Relaxed structures: Ti2W2N3

One point defect at a time was put into Ti2W2N3: Ti vacancy; W vacancy; W interstitial. The perfect cell has 35 atoms. Its lattice was held, and the atoms relaxed.

A neutral Ti vacancy in Ti2W2N3 (I4/mmm), 35-atom cell, relaxed in r2SCAN:
{"group": "I4", "cell": {"a": 9.483, "c": 8.303}, "sites": [["N", "2a", 0, 0, 0.0033], ["N", "4b", 0, 0.5, 0.2498], ["N", "8c", 0.1, 0.2997, 0.5008], ["N", "8c", 0.101, 0.7967, 0.7497], ["N", "8c", 0.1021, 0.8001, 0.249], ["Ti", "2a", 0, 0, 0.2609], ["Ti", "8c", 0.0958, 0.2958, 0.2436], ["Ti", "8c", 0.0998, 0.295, 0.7575], ["W", "4b", 0, 0.5, 0.4999], ["W", "8c", 0.0998, 0.8034, 0.9938], ["W", "8c", 0.1022, 0.7971, 0.5033]]}

A neutral Ti vacancy in Ti2W2N3 (I4/mmm), 35-atom cell, relaxed in PBEsol:
{"group": "I4", "cell": {"a": 9.425, "c": 8.275}, "sites": [["N", "2a", 0, 0, 0.9999], ["N", "4b", 0, 0.5, 0.2499], ["N", "8c", 0.1001, 0.2998, 0.5006], ["N", "8c", 0.1004, 0.7978, 0.7502], ["N", "8c", 0.1021, 0.8003, 0.2499], ["Ti", "2a", 0, 0, 0.255], ["Ti", "8c", 0.096, 0.2965, 0.2472], ["Ti", "8c", 0.0999, 0.2957, 0.7533], ["W", "4b", 0, 0.5, 0], ["W", "8c", 0.0998, 0.8031, 0.9948], ["W", "8c", 0.1013, 0.7979, 0.5038]]}

A neutral W vacancy in Ti2W2N3 (I4/mmm), 35-atom cell, relaxed in r2SCAN:
{"group": "C2/m", "cell": {"a": 13.411, "b": 8.303, "c": 9.483, "beta": 135.0}, "sites": [["N", "2c", 0, 0, 0.5], ["N", "4g", 0, 0.2378, 0], ["N", "4i", 0.1064, 0.5, 0.9036], ["N", "4i", 0.205, 0, 0.3096], ["N", "8j", 0.0994, 0.2489, 0.4001], ["N", "8j", 0.1985, 0.2509, 0.8], ["Ti", "4h", 0, 0.259, 0.5], ["Ti", "8j", 0.0961, 0.2515, 0.9071], ["Ti", "8j", 0.1924, 0.2511, 0.2902], ["W", "2b", 0, 0.5, 0], ["W", "4i", 0.0931, 0.5, 0.3938], ["W", "4i", 0.113, 0, 0.4157], ["W", "4i", 0.1931, 0.5, 0.7809], ["W", "4i", 0.2016, 0, 0.7962]]}

A neutral W vacancy in Ti2W2N3 (I4/mmm), 35-atom cell, relaxed in PBEsol:
{"group": "C2/m", "cell": {"a": 13.329, "b": 8.275, "c": 9.425, "beta": 135.0}, "sites": [["N", "2c", 0, 0, 0.5], ["N", "4g", 0, 0.2386, 0], ["N", "4i", 0.1052, 0.5, 0.9031], ["N", "4i", 0.2034, 0, 0.3067], ["N", "8j", 0.0997, 0.2494, 0.4005], ["N", "8j", 0.1984, 0.2508, 0.8002], ["Ti", "4h", 0, 0.2554, 0.5], ["Ti", "8j", 0.0961, 0.2527, 0.9065], ["Ti", "8j", 0.1928, 0.2484, 0.2908], ["W", "2b", 0, 0.5, 0], ["W", "4i", 0.094, 0.5, 0.3947], ["W", "4i", 0.1109, 0, 0.4127], ["W", "4i", 0.1948, 0.5, 0.7841], ["W", "4i", 0.2, 0, 0.7971]]}

A neutral W interstitial in Ti2W2N3 (I4/mmm), 35-atom cell, relaxed in r2SCAN:
36
Lattice="2.1204 -6.3613 -4.1515 -6.3613 -2.1204 -4.1515 -2.1204 6.3613 -4.1515" pbc="T T T"
N -4.308 -2.151 -10.437
N -6.341 0.006 -10.363
W -4.727 -2.297 -8.489
W -1.938 0.481 -8.453
W -4.116 -6.294 -8.268
N -4.188 -0.098 -8.252
W -6.331 -0.037 -8.306
N -4.262 -4.282 -8.249
W -2.127 -4.273 -8.227
W -4.24 2.031 -8.204
W -2.608 -1.635 -7.735
Ti 0.087 -4.218 -6.273
N -4.183 -2.142 -6.277
N -2.145 -0.046 -6.274
Ti -2.084 -6.394 -6.226
N -2.083 -4.387 -6.158
Ti -6.36 -2.116 -6.245
N -6.294 0.002 -6.228
Ti -0.121 -0.014 -6.248
Ti -6.334 2.086 -6.224
Ti -2.127 2.127 -6.19
Ti -4.228 -4.229 -6.098
N 0.1 -2.168 -6.132
Ti -4.213 0.013 -6.081
N -4.238 2.132 -6.147
Ti -4.236 4.244 -6.055
Ti -1.841 -2.463 -5.796
N -6.28 -2.082 -4.165
W -4.236 -2.085 -4.142
W -2.132 0.027 -4.145
N -2.101 2.127 -4.144
W -2.103 4.244 -4.08
W -0.043 -2.213 -4.007
N -2.156 -2.099 -3.887
N -2.093 0.031 -2.123
N 0.006 -2.116 -1.964

A neutral W interstitial in Ti2W2N3 (I4/mmm), 35-atom cell, relaxed in PBEsol:
36
Lattice="2.1074 -6.3223 -4.1374 -6.3223 -2.1074 -4.1374 -2.1074 6.3223 -4.1374" pbc="T T T"
N -4.281 -2.139 -10.404
N -6.3 0.003 -10.326
W -4.712 -2.277 -8.465
W -1.937 0.487 -8.426
W -6.297 -0.022 -8.273
W -4.092 -6.263 -8.238
N -4.229 -4.251 -8.229
W -2.103 -4.245 -8.191
N -4.157 -0.103 -8.224
W -4.23 2.022 -8.168
W -2.6 -1.623 -7.712
Ti 0.085 -4.182 -6.266
N -4.154 -2.124 -6.262
N -2.131 -0.055 -6.254
Ti -0.116 -0.011 -6.256
Ti -2.072 -6.355 -6.184
Ti -6.312 -2.11 -6.21
N -6.261 -0.001 -6.2
Ti -6.295 2.073 -6.189
Ti -2.108 2.103 -6.151
N -2.072 -4.345 -6.122
Ti -4.204 -4.21 -6.118
N 0.095 -2.146 -6.103
Ti -4.193 0.022 -6.091
N -4.209 2.12 -6.117
Ti -4.215 4.219 -6.042
Ti -1.837 -2.42 -5.77
N -6.246 -2.073 -4.159
W -4.205 -2.072 -4.131
W -2.118 0.008 -4.128
N -2.084 2.105 -4.131
W -2.086 4.222 -4.064
W -0.032 -2.214 -3.985
N -2.131 -2.11 -3.868
N -2.077 0.037 -2.114
N 0.004 -2.113 -1.954
